Relaxed structures: PbZn3Te4

In PbZn3Te4, every Zn atom was replaced by Cd or Hg. Each began in the structure of PbZn3Te4, and the atoms and the lattice relaxed within its symmetry.

PbZn3Te4 (R3m), unstable to distortion according to a learned potential, relaxed in HSE06 (VASP):
{"group": "R3m", "cell": {"a": 4.387, "c": 47.174}, "sites": [["Pb", "3a", 0, 0, 0.2514], ["Te", "3a", 0, 0, 0.0664], ["Te", "3a", 0, 0, 0.3242], ["Te", "3a", 0, 0, 0.5492], ["Te", "3a", 0, 0, 0.808], ["Zn", "3a", 0, 0, 0.0089], ["Zn", "3a", 0, 0, 0.4915], ["Zn", "3a", 0, 0, 0.7503]]}

PbCd3Te4 (R3m), unstable to distortion according to a learned potential, relaxed in HSE06 (VASP):
{"group": "R3m", "cell": {"a": 4.663, "c": 48.585}, "sites": [["Cd", "3a", 0, 0, 0.006], ["Cd", "3a", 0, 0, 0.4943], ["Cd", "3a", 0, 0, 0.7502], ["Pb", "3a", 0, 0, 0.2512], ["Te", "3a", 0, 0, 0.0652], ["Te", "3a", 0, 0, 0.32], ["Te", "3a", 0, 0, 0.5537], ["Te", "3a", 0, 0, 0.8095]]}

PbCd3Te4 (R3m), unstable to distortion according to a learned potential, relaxed in r2SCAN (VASP):
{"group": "R3m", "cell": {"a": 4.657, "c": 48.626}, "sites": [["Cd", "3a", 0, 0, 0.0061], ["Cd", "3a", 0, 0, 0.4943], ["Cd", "3a", 0, 0, 0.7502], ["Pb", "3a", 0, 0, 0.2514], ["Te", "3a", 0, 0, 0.0651], ["Te", "3a", 0, 0, 0.32], ["Te", "3a", 0, 0, 0.5535], ["Te", "3a", 0, 0, 0.8094]]}

PbHg3Te4 (R3m), unstable to distortion according to a learned potential, relaxed in PBEsol (VASP):
{"group": "R3m", "cell": {"a": 4.627, "c": 48.209}, "sites": [["Hg", "3a", 0, 0, 0.2499], ["Hg", "3a", 0, 0, 0.5059], ["Hg", "3a", 0, 0, 0.994], ["Pb", "3a", 0, 0, 0.7485], ["Te", "3a", 0, 0, 0.1905], ["Te", "3a", 0, 0, 0.4463], ["Te", "3a", 0, 0, 0.68], ["Te", "3a", 0, 0, 0.9349]]}

PbHg3Te4 (R3m), unstable to distortion according to a learned potential, relaxed in r2SCAN (VASP):
{"group": "R3m", "cell": {"a": 4.666, "c": 48.832}, "sites": [["Hg", "3a", 0, 0, 0.0061], ["Hg", "3a", 0, 0, 0.4938], ["Hg", "3a", 0, 0, 0.75], ["Pb", "3a", 0, 0, 0.2513], ["Te", "3a", 0, 0, 0.0653], ["Te", "3a", 0, 0, 0.3203], ["Te", "3a", 0, 0, 0.5537], ["Te", "3a", 0, 0, 0.8095]]}

PbCd3Te4 (R3m), held on the lattice of PbZn3Te4, relaxed in HSE06 (VASP):
{"group": "R3m", "cell": {"a": 4.387, "c": 47.182}, "sites": [["Cd", "3a", 0, 0, 0.0065], ["Cd", "3a", 0, 0, 0.4952], ["Cd", "3a", 0, 0, 0.7509], ["Pb", "3a", 0, 0, 0.2527], ["Te", "3a", 0, 0, 0.0642], ["Te", "3a", 0, 0, 0.3187], ["Te", "3a", 0, 0, 0.5531], ["Te", "3a", 0, 0, 0.8087]]}

PbCd3Te4 (R3m), held on the lattice of PbZn3Te4, relaxed in PBEsol (VASP):
{"group": "R3m", "cell": {"a": 4.33, "c": 46.637}, "sites": [["Cd", "3a", 0, 0, 0.0066], ["Cd", "3a", 0, 0, 0.4953], ["Cd", "3a", 0, 0, 0.7509], ["Pb", "3a", 0, 0, 0.2531], ["Te", "3a", 0, 0, 0.0641], ["Te", "3a", 0, 0, 0.3186], ["Te", "3a", 0, 0, 0.5529], ["Te", "3a", 0, 0, 0.8086]]}

PbCd3Te4 (R3m), held on the lattice of PbZn3Te4, relaxed in r2SCAN (VASP):
{"group": "R3m", "cell": {"a": 4.365, "c": 47.108}, "sites": [["Cd", "3a", 0, 0, 0.0066], ["Cd", "3a", 0, 0, 0.4953], ["Cd", "3a", 0, 0, 0.7509], ["Pb", "3a", 0, 0, 0.253], ["Te", "3a", 0, 0, 0.0641], ["Te", "3a", 0, 0, 0.3186], ["Te", "3a", 0, 0, 0.5529], ["Te", "3a", 0, 0, 0.8086]]}
